Cubic EuPdSi from first principles

The starting structure is Materials Project mp-1102440.

VASP relaxed the atoms and the lattice in PBE+U, with PBE PAW potentials (Si, Pd, Eu), a 520 eV cutoff, Gaussian smearing of 0.1 eV, U = 6 eV on Eu f and 4×4×2 k-points along the computed cell's own vectors. The spins are collinear and spin–orbit coupling is left out, so no moment has an orbital part. An atom's moment is the part within a sphere round it, so the atoms' moments needn't add up to the cell's. In a test, a search of spin orders like the one below ended with antiparallel spins for three in four known antiferromagnets, and with parallel ones for seven in eight ferromagnets.

Computing times, on virtual CPUs of a shared Intel Xeon server
Method | k-points | Work | Runs | Total CPU time
PBE+U (VASP) | 4×4×2 | 1 cell of 24 atoms, relaxed | 8 | 72 h
A total includes any relaxation, mostly from another method's geometry, and further runs for band edges, spin states, other properties or references, whose cells and meshes can differ.

The PBE+U formation energy is against the pure elements, each relaxed by the same method, and has no fitted corrections. In a test on known compounds, such values lay typically 0.05 eV per atom from measured enthalpies, and over 0.18 in one case of ten. It doesn't show whether the crystal is stable against other compounds.

The crystal is cubic (P213). Its 24-atom cell in JSON:
{"lattice_angstrom": [[6.513, 0.0, 0.0], [0.0, 6.513, 0.0], [0.0, 0.0, 13.026]], "species": ["Si", "Si", "Si", "Si", "Si", "Si", "Si", "Si", "Pd", "Pd", "Pd", "Pd", "Pd", "Pd", "Pd", "Pd", "Eu", "Eu", "Eu", "Eu", "Eu", "Eu", "Eu", "Eu"], "fractional": [[0.166, 0.666, 0.417], [0.666, 0.834, 0.083], [0.834, 0.166, 0.333], [0.334, 0.334, 0.167], [0.166, 0.666, 0.917], [0.666, 0.834, 0.583], [0.834, 0.166, 0.833], [0.334, 0.334, 0.667], [0.5888, 0.0888, 0.2056], [0.0888, 0.4112, 0.2944], [0.4112, 0.5888, 0.0444], [0.9112, 0.9112, 0.4556], [0.5888, 0.0888, 0.7056], [0.0888, 0.4112, 0.7944], [0.4112, 0.5888, 0.5444], [0.9112, 0.9112, 0.9556], [0.8738, 0.3738, 0.0631], [0.3738, 0.1262, 0.4369], [0.1262, 0.8738, 0.1869], [0.6262, 0.6262, 0.3131], [0.8738, 0.3738, 0.5631], [0.3738, 0.1262, 0.9369], [0.1262, 0.8738, 0.6869], [0.6262, 0.6262, 0.8131]]}

Spin moments in μB, in the same order of atoms:
PBE+U: −0.01 −0.01 0.00 0.00 0.01 0.01 0.00 0.00 −0.01 −0.01 0.00 0.00 0.01 0.01 0.00 0.00 6.73 6.73 6.73 6.73 −6.73 −6.73 −6.73 −6.73

Net spin moment of the 24-atom cell: PBE+U gives 0.00 μB
Formation energy: PBE+U gives −0.764 eV/atom
Volume: PBE+U gives 23.02 Å³ per atom

In PBE+U the state given has antiparallel spins that cancel, and no gap or one of under 0.1 eV. Its spins started with sizes of 7 μB on Eu. The cell was doubled to hold this order. The crystal was first relaxed from a start with parallel spins, and two other patterns of signs were then tried at that geometry. The lower lay 2 meV per atom of Eu below the first state, so it was relaxed in its turn and is the one given. The first had parallel spins, with a net moment of 56.23 μB for this cell. So small a difference leaves the true order open. The relaxation kept the symmetry of the atoms and their starting spins. Any distortions of under 0.02 Å were then averaged out.